BaMgS2 (Cmcm)

The starting structure is a calculated one, made by putting other elements into a structure from the Materials Project or the Crystallography Open Database and relaxing it with the learned potential PET-OMat.

Method
We optimised the atoms and lattice with plane-wave HSE06 in our DFT code, keeping the symmetry. We then ran G0W0@PBEsol (VASP) on the result. For comparison we relaxed it with r2SCAN (our DFT code).

Computing times, on virtual CPUs of a shared AMD EPYC server
Method | k-points | One run
HSE06 (our DFT code) | 7×7×4 | 48 s on 4 CPUs
HSE06 (VASP) | 4×4×2 | not given
r2SCAN (our DFT code) | 7×7×4 | 43 s on 1 CPU
MGGAC (VASP) | 7×7×4 | not given
GLLB-SC (GPAW) | 7×7×4 | not given
HSE03 (VASP) | 4×4×2 | not given
G0W0@PBEsol (VASP) | 3×3×2 | not given
evGW0@r2SCAN (VASP) | 3×3×1 | not given
G0W0+BSE (VASP) | 7×7×4 | not given
One run is the wall time to compute the 8-atom cell from scratch, at fixed geometry with those k-points, plus any analysis of its bands, orbitals and charges, which differs between methods. Semilocal runs correct the energies, forces and stresses of HSE06 (VASP) for a coarse k-mesh, and a single run's time leaves them out. The time of a method with +BSE in its name includes its semilocal bands and screening, but not the run whose gap it borrows.

The G0W0@PBEsol k-mesh misses a band edge, which was reached by a step of 0.15 eV along the r2SCAN bands. The formation energy's elemental references include the S8 molecule.

Structure
{"space_group": "Cmcm (No. 63)", "abc_angstrom": [4.14, 14.137, 7.177], "angles": [90, 90, 90], "sites": [["Mg", "4c", 0, 0.1151, 0.75], ["S", "4a", 0, 0, 0], ["S", "4c", 0, 0.2923, 0.25], ["Ba", "4c", 0, 0.62, 0.25]]}

Properties
Property | HSE06 | G0W0@PBEsol | r2SCAN
Band gap (eV) | 3.24 | 3.58 | 2.72
Formation energy (eV/atom) | −1.933 | n/a | −2.054
Volume per atom (Å³) | 26.25 | n/a | 26.37
Harmonic-mean electron mass (m_e) | n/a | n/a | 0.489
Harmonic-mean hole mass (m_e) | n/a | n/a | 0.78

In HSE06 the gap is indirect; the valence edge is mainly S p; the conduction edge is mainly Ba d. The self-consistent evGW0@r2SCAN in the program VASP gives a band gap of 3.86 eV. GLLB-SC in the program GPAW disagrees on the band gap, giving 4.61 eV. Excitons were added by the Bethe-Salpeter equation (G0W0+BSE, in VASP), on r2SCAN bands moved rigidly to the gap of G0W0@PBEsol. The equation's k-mesh and limited bands can put its refractive index 5% off, or 10% near the absorption edge. Too narrow a borrowed gap puts the excitons too low by as much, and an index too high. In G0W0+BSE, the mean refractive index at 589 nm is 2.26.

Stability
At 0 K, PBEsol in our DFT code finds it unstable against strain.